CaAgBi (P4/nmm)

This crystal was built from CaCuBi (P4/nmm) by replacing Cu by Ag.

We optimised the atoms and lattice with plane-wave r2SCAN in our DFT code, keeping the symmetry. For comparison we relaxed it with PBEsol (our DFT code), the machine-learned potential PET-OMat-S and WC (GPAW).

Computing times, on virtual CPUs of a shared AMD EPYC server
Method | k-points | One run
r2SCAN (our DFT code) | 7×7×5 | 37 s on 1 CPU
r2SCAN (VASP) | 7×7×5 | not given
PBEsol (our DFT code) | 7×7×5 | 22 s on 1 CPU
WC (GPAW) | 7×7×5 | not given
LAK (VASP) | 7×7×5 | not given
HSE06 (VASP) | 8×8×6 | not given
HSE03 (VASP) | 4×4×3 | not given
PET-OMat-S | n/a | under 1 s on 1 CPU
One run is the wall time to compute the 6-atom cell from scratch, at fixed geometry with those k-points, plus any analysis of its bands, orbitals and charges, which differs between methods. HSE06 (VASP) takes its exact exchange from every second k-point along each axis.

The density of states is a broadened average over interpolated bands, and can be 20% or more from the value at the Fermi level itself.

The crystal is tetragonal (P4/nmm). Its primitive cell in fractional coordinates:
a, b, c = 4.649, 4.649, 7.467 Å; α, β, γ = 90°, 90°, 90°
Ca 0.5 0 0.3054
Ca 0 0.5 0.6946
Ag 0 0 0
Ag 0.5 0.5 0
Bi 0.5 0 0.7442
Bi 0 0.5 0.2558

At 0 K, PBEsol finds no imaginary vibration at the zone centre.

Property | r2SCAN | PBEsol | PET-OMat-S | WC
Formation energy (eV/atom) | −0.632 | −0.571 | −0.526 | −0.580
Volume per atom (Å³) | 26.90 | 25.94 | 27.65 | 26.09
Bulk modulus (GPa) | n/a | 48 | 39 | n/a
Density of states at E_F (states/eV per atom) | 0.06 | 0.11 | n/a | 0.11
Shear modulus (GPa) | n/a | 20 | 15 | n/a
Debye temperature from elasticity (K) | n/a | 184 | 162 | n/a
Highest phonon at Γ (cm⁻¹) | n/a | 168 | 152 | n/a

It has no band gap in r2SCAN, and the states at the Fermi level are mainly Bi p and Ca d. It has none in HSE06 either. OFR2 in the program VASP has no result, as it failed a test of convergence.

A sample of this composition has been made, with a cell that fits P63mc (Świątek, 2025).